Relaxed structures: Fe3Co2Ni7

In Fe3Co2Ni7, every Ni atom was replaced by Mn, Cu, Pd or Pt. Each began in the structure of Fe3Co2Ni7, and the atoms and the lattice relaxed within its symmetry.

Fe3Co2Cu7 (P-4m2), held on the lattice of Fe3Co2Ni7, spin-polarized, relaxed in PBEsol (VASP):
{"group": "P-4m2", "cell": {"a": 3.502, "c": 10.359}, "sites": [["Co", "2g", 0, 0.5, 0.1673], ["Cu", "1b", 0.5, 0.5, 0], ["Cu", "2f", 0.5, 0.5, 0.3322], ["Cu", "2g", 0, 0.5, 0.5003], ["Cu", "2g", 0, 0.5, 0.8354], ["Fe", "1a", 0, 0, 0], ["Fe", "2e", 0, 0, 0.3266]]}
